Relaxed structures: Sn3S2Se2Te2

The Se and Te atoms of Sn3S2Se2Te2 were arranged in different patterns on the sites that they share. All patterns used one cell of 18 atoms with 8 of these sites, and the atoms and the lattice relaxed.

Sn3S2Se2Te2 (P3m1), P3m1 order with 33% unlike pairs, relaxed in r2SCAN+D3(BJ) (VASP):
{"group": "P3m1", "cell": {"a": 3.855, "c": 18.989}, "sites": [["S", "1a", 0, 0, 0.0887], ["S", "1b", "1/3", "2/3", 0.5879], ["Se", "1a", 0, 0, 0.7445], ["Se", "1b", "1/3", "2/3", 0.2408], ["Sn", "1c", "2/3", "1/3", 0.0141], ["Sn", "1c", "2/3", "1/3", 0.3233], ["Sn", "1c", "2/3", "1/3", 0.6623], ["Te", "1a", 0, 0, 0.4213], ["Te", "1b", "1/3", "2/3", 0.917]]}

Sn3S2Se2Te2 (P3m1), P3m1 order with 33% unlike pairs, relaxed in rev-vdW-DF2 (VASP):
{"group": "P3m1", "cell": {"a": 3.865, "c": 18.751}, "sites": [["S", "1a", 0, 0, 0.0924], ["S", "1b", "1/3", "2/3", 0.5847], ["Se", "1a", 0, 0, 0.7477], ["Se", "1b", "1/3", "2/3", 0.2372], ["Sn", "1c", "2/3", "1/3", 0.0153], ["Sn", "1c", "2/3", "1/3", 0.3226], ["Sn", "1c", "2/3", "1/3", 0.6622], ["Te", "1a", 0, 0, 0.4258], ["Te", "1b", "1/3", "2/3", 0.9122]]}

Sn3S2Se2Te2 (P-3m1), P3m1 order with 17% unlike pairs, relaxed in rev-vdW-DF2 (VASP):
{"group": "P-3m1", "cell": {"a": 3.869, "c": 37.307}, "sites": [["S", "2d", "1/3", "2/3", 0.1206], ["S", "2d", "1/3", "2/3", 0.6322], ["Se", "2d", "1/3", "2/3", 0.2953], ["Se", "2d", "1/3", "2/3", 0.961], ["Sn", "2c", 0, 0, 0.0816], ["Sn", "2c", 0, 0, 0.2524], ["Sn", "2c", 0, 0, 0.4066], ["Te", "2d", "1/3", "2/3", 0.4585], ["Te", "2d", "1/3", "2/3", 0.7993]]}

Sn3S2Se2Te2 (P3m1), P3m1 order with 0% unlike pairs, relaxed in r2SCAN+D3(BJ) (VASP):
{"group": "P3m1", "cell": {"a": 3.859, "c": 37.82}, "sites": [["S", "1a", 0, 0, 0.0416], ["S", "1a", 0, 0, 0.5421], ["S", "1b", "1/3", "2/3", 0.2795], ["S", "1b", "1/3", "2/3", 0.8037], ["Se", "1a", 0, 0, 0.2019], ["Se", "1a", 0, 0, 0.8822], ["Se", "1b", "1/3", "2/3", 0.1193], ["Se", "1b", "1/3", "2/3", 0.9634], ["Sn", "1c", "2/3", "1/3", 0.0045], ["Sn", "1c", "2/3", "1/3", 0.1606], ["Sn", "1c", "2/3", "1/3", 0.3167], ["Sn", "1c", "2/3", "1/3", 0.5043], ["Sn", "1c", "2/3", "1/3", 0.6725], ["Sn", "1c", "2/3", "1/3", 0.8412], ["Te", "1a", 0, 0, 0.3656], ["Te", "1a", 0, 0, 0.7214], ["Te", "1b", "1/3", "2/3", 0.456], ["Te", "1b", "1/3", "2/3", 0.6236]]}

Sn3S2Se2Te2 (P3m1), P3m1 order with 0% unlike pairs, relaxed in rev-vdW-DF2 (VASP):
{"group": "P3m1", "cell": {"a": 3.876, "c": 37.05}, "sites": [["S", "1a", 0, 0, 0.0437], ["S", "1a", 0, 0, 0.5444], ["S", "1b", "1/3", "2/3", 0.2776], ["S", "1b", "1/3", "2/3", 0.8018], ["Se", "1a", 0, 0, 0.2038], ["Se", "1a", 0, 0, 0.8839], ["Se", "1b", "1/3", "2/3", 0.1177], ["Se", "1b", "1/3", "2/3", 0.9621], ["Sn", "1c", "2/3", "1/3", 0.005], ["Sn", "1c", "2/3", "1/3", 0.1607], ["Sn", "1c", "2/3", "1/3", 0.3164], ["Sn", "1c", "2/3", "1/3", 0.5049], ["Sn", "1c", "2/3", "1/3", 0.6719], ["Sn", "1c", "2/3", "1/3", 0.8411], ["Te", "1a", 0, 0, 0.3687], ["Te", "1a", 0, 0, 0.7233], ["Te", "1b", "1/3", "2/3", 0.4527], ["Te", "1b", "1/3", "2/3", 0.6203]]}
